ZrMnGe (P-62m)

ZrMnGe was derived from TaMnGe (P-62m) by replacing Ta by Zr.

Structure relaxed by PBEsol in the program VASP. Also run on that structure: r2SCAN (GPAW) and mBEEF (VASP). Relaxed separately: the machine-learned potential PET-OMat-S.

Computing times, on virtual CPUs of a shared AMD EPYC server
Method | k-points | One run
PBEsol (VASP) | 6×6×9 | not given
r2SCAN (GPAW) | 6×6×9 | 8.6 min on 8 CPUs
mBEEF (VASP) | 6×6×9 | not given
PET-OMat-S | n/a | under 1 s on 1 CPU
PBEsol+DMFT (w2dynamics) | 10×8×8 | not given
One run is the wall time to compute the 9-atom cell from scratch, at fixed geometry with those k-points, plus any analysis of its bands, orbitals and charges, which differs between methods. DMFT's k-points and times are for primitive cells, which can have fewer atoms, and one run covers its bands and all the iterations of its loop.

The formation energy's elemental references include antiferromagnetic fcc Mn. mBEEF is a meta-GGA that was fitted to molecules, solids and adsorption together. The density of states is a broadened average over interpolated bands, and can be 20% or more from the value at the Fermi level itself. The spins were started parallel, and another order may lie lower.

The crystal is hexagonal (P-62m). Its primitive cell in fractional coordinates:
a, b, c = 6.635, 6.635, 3.78 Å; α, β, γ = 90°, 90°, 120°
Mn 0 0.2408 0.5
Mn 0.2408 0 0.5
Mn 0.7592 0.7592 0.5
Ge 0 0 0
Ge 0.6667 0.3333 0.5
Ge 0.3333 0.6667 0.5
Zr 0 0.5859 0
Zr 0.5859 0 0
Zr 0.4141 0.4141 0

At 0 K, PET-OMat-S finds no imaginary vibration in a supercell of 72 atoms.

Property | Method and value
Formation energy (eV/atom) | PBEsol gives −0.623, PET-OMat-S gives −0.587
Spin moment per atom (μB) | PBEsol gives 0.78, r2SCAN gives 0.89, mBEEF gives 0.90
Volume per atom (Å³) | PBEsol gives 16.01, PET-OMat-S gives 16.44
Bulk modulus (GPa) | PET-OMat-S gives 103
Density of states at E_F (states/eV per atom) | PBEsol gives 0.70, r2SCAN gives 0.37, mBEEF gives 0.40

It has no band gap in PBEsol, and the states at the Fermi level are mainly Mn d and Zr d. Dynamical mean-field theory (PBEsol+DMFT in w2dynamics; U = 6 eV and J = 0.76 eV on Mn d) describes the paramagnet at 600 K. Such results depend on U and J. The paramagnet is a bad metal, in which d electrons of Mn scatter too strongly to form quasiparticles, so it has no mass enhancement. It has unscreened d moments of up to 2.1 μB.